Relaxed structures: Mg2CrAl3S8

One point defect at a time was put into Mg2CrAl3S8: Mg vacancy; Mg-on-Al antisite. The perfect cell has 28 atoms. Its lattice was held, and the atoms relaxed.

Mg2CrAl3S8 (R-3m), spin-polarized, relaxed in r2SCAN (VASP):
{"group": "R-3m", "cell": {"a": 7.175, "c": 17.682}, "sites": [["Al", "9d", 0, 0.5, 0.5], ["Cr", "3a", 0, 0, 0], ["Mg", "6c", 0, 0, 0.3742], ["S", "6c", 0, 0, 0.2381], ["S", "18h", 0.0318, 0.5159, 0.7543]]}

Mg2CrAl3S8 (R-3m), spin-polarized, relaxed in PBEsol (GPAW):
{"group": "R-3m", "cell": {"a": 7.157, "c": 17.61}, "sites": [["Al", "9d", 0, 0.5, 0.5], ["Cr", "3a", 0, 0, 0], ["Mg", "6c", 0, 0, 0.3744], ["S", "6c", 0, 0, 0.238], ["S", "18h", 0.0341, 0.5171, 0.7534]]}

A neutral Mg vacancy in Mg2CrAl3S8 (R-3m), 28-atom cell, spin-polarized, relaxed in r2SCAN (VASP):
27
Lattice="3.5875 6.2138 0 3.5875 -6.2138 0 0 -4.1425 -11.7879" pbc="T T T"
Mg 3.588 -6.214 -11.029
S 3.588 -8.491 -10.25
S 1.616 -5.075 -10.25
S 5.559 -5.075 -10.25
S 3.588 -2.071 -10.084
Al 1.769 -3.121 -8.815
Al 5.406 -3.121 -8.815
Al 3.588 0.029 -8.815
S 3.588 2.071 -7.553
S 3.588 -3.961 -7.469
S 1.951 -1.127 -7.469
S 5.224 -1.127 -7.469
Mg 3.588 -6.214 -6.594
Cr 3.588 -2.071 -5.977
S 2.031 -2.97 -4.374
S 5.144 -2.97 -4.374
S 3.588 -0.274 -4.374
S 3.588 -6.214 -4.193
Al 3.588 -4.146 -2.934
Al 1.791 -1.034 -2.934
Al 5.384 -1.034 -2.934
S 3.588 -2.071 -1.649
S 1.631 0.942 -1.557
S 5.544 0.942 -1.557
S 3.588 4.331 -1.557
Mg 3.588 2.071 -0.689
Cr 3.588 -6.214 -0.004

A neutral Mg vacancy in Mg2CrAl3S8 (R-3m), 28-atom cell, spin-polarized, relaxed in PBEsol (GPAW) (doubtful):
27
Lattice="3.5785 6.1981 0 3.5785 -6.1981 0 0 -4.1321 -11.7399" pbc="T T T"
Cr 3.578 2.066 -11.729
Mg 3.578 -6.198 -11.054
S 3.578 -8.478 -10.221
S 1.604 -5.058 -10.221
S 5.553 -5.058 -10.221
S 3.578 -2.066 -10.03
Al 1.784 -3.102 -8.733
Al 5.373 -3.102 -8.733
Al 3.578 0.006 -8.733
S 3.578 2.066 -7.524
S 3.578 -3.896 -7.337
S 1.994 -1.151 -7.337
S 5.163 -1.151 -7.337
Mg 3.578 -6.198 -6.628
Cr 3.578 -2.066 -5.609
S 1.916 -3.026 -4.417
S 5.241 -3.026 -4.417
S 3.578 -0.146 -4.417
S 3.578 -6.198 -4.223
Al 3.578 -4.124 -3.011
Al 1.796 -1.037 -3.011
Al 5.361 -1.037 -3.011
S 3.578 -2.066 -1.757
S 1.6 0.924 -1.551
S 5.557 0.924 -1.551
S 3.578 4.351 -1.551
Mg 3.578 2.066 -0.715

A neutral Mg-on-Al antisite in Mg2CrAl3S8 (R-3m), 28-atom cell, spin-polarized, relaxed in r2SCAN (VASP):
{"group": "C2/m", "cell": {"a": 12.428, "b": 7.175, "c": 12.495, "beta": 109.36}, "sites": [["Al", "2a", 0, 0, 0], ["Al", "4e", 0.25, 0.25, 0], ["Al", "4f", 0.25, 0.25, 0.5], ["Cr", "4i", 0.2488, 0.5, 0.7486], ["Mg", "2d", 0, 0.5, 0.5], ["Mg", "4i", 0.064, 0, 0.6914], ["Mg", "4i", 0.0646, 0.5, 0.1889], ["S", "4i", 0.1319, 0, 0.8943], ["S", "4i", 0.1359, 0.5, 0.3915], ["S", "4i", 0.1421, 0, 0.3815], ["S", "4i", 0.1424, 0.5, 0.8805], ["S", "8j", 0.1301, 0.2248, 0.1179], ["S", "8j", 0.1405, 0.2654, 0.626]]}

A neutral Mg-on-Al antisite in Mg2CrAl3S8 (R-3m), 28-atom cell, spin-polarized, relaxed in PBEsol (GPAW):
{"group": "C2/m", "cell": {"a": 12.396, "b": 7.157, "c": 12.446, "beta": 109.39}, "sites": [["Al", "2a", 0, 0, 0], ["Al", "4e", 0.25, 0.25, 0], ["Al", "4f", 0.25, 0.25, 0.5], ["Cr", "4i", 0.2477, 0.5, 0.7477], ["Mg", "2d", 0, 0.5, 0.5], ["Mg", "4i", 0.0631, 0, 0.6912], ["Mg", "4i", 0.0653, 0.5, 0.1899], ["S", "4i", 0.132, 0, 0.8946], ["S", "4i", 0.1357, 0.5, 0.3929], ["S", "4i", 0.1425, 0.5, 0.879], ["S", "4i", 0.143, 0, 0.3799], ["S", "8j", 0.1314, 0.2226, 0.1198], ["S", "8j", 0.1422, 0.2665, 0.6282]]}
